Magnetic moments of Ba4Mg3Fe2As6 (Cmcm)

The starting structure is that of Li2Ba4Cd3As6 (Cmcm), with Li replaced by Fe, and Cd replaced by Mg.

Method
VASP relaxed the atoms and the lattice in PBE, with PBE PAW potentials (Mg, Fe_pv, As, Ba_sv_GW), a 520 eV cutoff, Gaussian smearing of 0.1 eV and 6×6×2 k-points along the computed cell's own vectors. The spins are collinear and spin–orbit coupling is left out, so no moment has an orbital part. An atom's moment is the part within a sphere round it, so the atoms' moments needn't add up to the cell's. In a test, such moments on V to Ni lay typically 0.2 to 0.4 μB from measured ordered moments. In a test, a search of spin orders like the one below ended with antiparallel spins for three in four known antiferromagnets, and with parallel ones for seven in eight ferromagnets.

Computing times, on virtual CPUs of a shared server
Method | k-points | Work | Runs | Total CPU time
PBE (VASP) | 6×6×2 | 1 cell of 30 atoms, relaxed | 9 | 47 h
A total includes any relaxation, mostly from another method's geometry, and further runs for band edges, spin states, other properties or references, whose cells and meshes can differ.

The PBE formation energy is against the pure elements, each relaxed by the same method, and has no fitted corrections. In a test on known compounds, such values lay typically 0.05 eV per atom from measured enthalpies, and over 0.18 in one case of ten. It doesn't show whether the crystal is stable against other compounds.

Results
Property | Method and value
Net spin moment of the 30-atom cell | PBE gives 0.34 μB
Formation energy | PBE gives −0.682 eV/atom
Volume | PBE gives 26.45 Å³ per atom

In PBE the state given has antiparallel spins that don't cancel, and no gap or one of under 0.1 eV. Its spins started with sizes of 3 μB on Fe. The crystal was first relaxed from a start with parallel spins, and two other patterns of signs were then tried at that geometry. The lower lay 26 meV per atom of Fe below the first state, so it was relaxed in its turn and is the one given. The first had parallel spins, with a net moment of 12.02 μB for this cell. An order that wasn't tried may lie lower. The relaxation kept the symmetry of the atoms and their starting spins. Any distortions of under 0.02 Å were then averaged out.

Structure
The crystal is orthorhombic (Cmcm). Its 30-atom cell in POSCAR format:
Ba4Mg3Fe2As6
1.0
-4.5312 0 0
-2.2656 10.034 0
0 0 -17.4497
Mg Fe As Ba
6 4 12 8
Direct
0.3549 0.2902 0.1299
0.6451 0.7098 0.8701
0.3549 0.2902 0.3701
0.6451 0.7098 0.6299
0.7081 0.5838 0.25
0.2919 0.4162 0.75
0.8585 0.2831 0.25
0.1415 0.7169 0.75
0.565 0.8701 0.25
0.435 0.1299 0.75
0.7874 0.4251 0.1261
0.2126 0.5749 0.8739
0.7874 0.4251 0.3739
0.2126 0.5749 0.6261
0.5643 0.8715 0.0037
0.4357 0.1285 0.9963
0.5643 0.8715 0.4963
0.4357 0.1285 0.5037
0.438 0.1239 0.25
0.562 0.8761 0.75
0.1174 0.7651 0.25
0.8826 0.2349 0.75
0.9895 0.021 0.1208
0.0105 0.979 0.8792
0.9895 0.021 0.3792
0.0105 0.979 0.6208
0.8265 0.3471 0.567
0.1735 0.6529 0.433
0.8265 0.3471 0.933
0.1735 0.6529 0.067

Spin moments in μB, in the same order of atoms:
PBE: 0.00 0.00 0.00 0.00 −0.01 −0.01 −2.66 −2.66 2.74 2.74 −0.01 −0.01 −0.01 −0.01 0.01 0.01 0.01 0.01 −0.01 −0.01 0.04 0.04 0.00 0.00 0.00 0.00 0.00 0.00 0.00 0.00